RuCuAl4 (P4/mmm)

This crystal was modelled from IrCuAl4 (P4/mmm; itself made from Al2Cu by substitution) by replacing Ir by Ru.

Method
Structure relaxed by PBEsol in the program GPAW. Relaxed separately: the machine-learned potential PET-OMAD-S.

Computing times, on virtual CPUs of a shared server
Method | k-points | One run
PBEsol (GPAW) | 9×9×8 | 65 s on 2 CPUs
PET-OMAD-S | n/a | under 1 s on 1 CPU
One run is the wall time to compute the 6-atom cell from scratch, at fixed geometry with those k-points, plus any analysis of its bands, orbitals and charges, which differs between methods.

The density of states is a broadened average over interpolated bands, and can be 20% or more from the value at the Fermi level itself.

Structure
The crystal is tetragonal (P4/mmm). Its primitive cell in JSON:
{"lattice_angstrom": [[4.2731, 0.0, 0.0], [0.0, 4.2731, 0.0], [0.0, 0.0, 5.4005]], "species": ["Al", "Al", "Al", "Al", "Cu", "Ru"], "fractional": [[0.5, 0.0, 0.2536], [0.0, 0.5, 0.2536], [0.5, 0.0, 0.7464], [0.0, 0.5, 0.7464], [0.0, 0.0, 0.0], [0.0, 0.0, 0.5]]}

Properties
Property | PBEsol | PET-OMAD-S
Formation energy (eV/atom) | −0.265 | −0.268
Volume per atom (Å³) | 16.43 | 16.29
Bulk modulus (GPa) | n/a | 110
Density of states at E_F (states/eV per atom) | 0.34 | n/a

It has no band gap in PBEsol.

Stability
At 0 K, PET-OMAD-S finds it unstable, with imaginary vibration in a supercell of 48 atoms (down to 111i cm⁻¹).